Computed properties of Zn3Si (Pmmm)

Zn3Si was built from Cu3Si (Pmmm) by replacing Cu by Zn.

Structure relaxed by PBEsol in our DFT code. Relaxed separately: r2SCAN (our DFT code).

Computing times, on virtual CPUs of a shared AMD EPYC server
Method | k-points | One run
PBEsol (our DFT code) | 14×10×8 | 43 s on 1 CPU
r2SCAN (our DFT code) | 14×10×8 | 50 s on 1 CPU
r2SCAN-L (VASP) | 14×10×8 | not given
HSE06 (our DFT code) | 11×8×7 | 69 s on 2 CPUs
RPA@r2SCAN (VASP) | n/a | not given
One run is the wall time to compute the 4-atom cell from scratch, at fixed geometry with those k-points, plus any analysis of its bands, orbitals and charges, which differs between methods. The RPA's time for a cell covers about twenty starts of its program, on the primitive cell and several k-meshes, which count as one run.

The plasma energy is the unscreened one, from the bands' slopes on the Fermi surface, which was sampled on a fine grid of its own, and not on the k-mesh. It is not the plasmon's energy, which is shifted by transitions between bands. Among metals that have been measured, Drude fits to optical data mostly come within 10% of such values for simple and noble metals. They are up to about 40% lower for transition metals and their compounds, and lower still for strongly correlated ones. The mean over directions is a root mean square. The product ρλ of resistivity and mean free path follows from the Fermi surface alone, which was sampled on a fine grid of its own, and not on the k-mesh. It assumes one mean free path λ for all electrons, and gives neither ρ nor λ by itself. The smaller it is, the less resistivity a thin film's or wire's surfaces add. As a guide to real films it is rough: among metals that have been measured, fits to resistivity against thickness match it for some, and are larger for most, at times tenfold. The mean over directions is a harmonic one.

The crystal is orthorhombic (Pmmm). Its primitive cell in POSCAR format:
Zn3Si
1.0
2.6743 0 0
0 3.8298 0
0 0 5.6263
Si Zn
1 3
Direct
0 0 0.5
0 0 0
0.5 0.5 0.2467
0.5 0.5 0.7533

Property | PBEsol | r2SCAN
Formation energy (eV/atom) | 0.151 | 0.228
Volume per atom (Å³) | 14.41 | 14.58
Drude plasma energy (mean over directions), in eV | 11.20 | 11.29
Resistivity times mean free path, ρλ (mean over directions), in 10⁻¹⁶ Ω m² | 6.00 | 6.17

It has no band gap in PBEsol. It has none in HSE06 either. The machine-learned potential MACE-MPA-0 has no result, as it relaxes the crystal to another structure.

At 0 K, PBEsol finds an imaginary vibration in a supercell of 160 atoms, which may only come from too few k-points, though PBEsol in the program GPAW finds no imaginary vibration at the zone centre. In PBEsol it is unstable against its elements. The RPA's numerical error is about 5 meV per atom in a crystal with a clear gap and 15 in one without, or at times three times that, so it doesn't resolve smaller differences. In RPA@r2SCAN (VASP), at the PBEsol geometry and so with some strain energy, this crystal's formation energy from the elements is 0.219 eV/atom.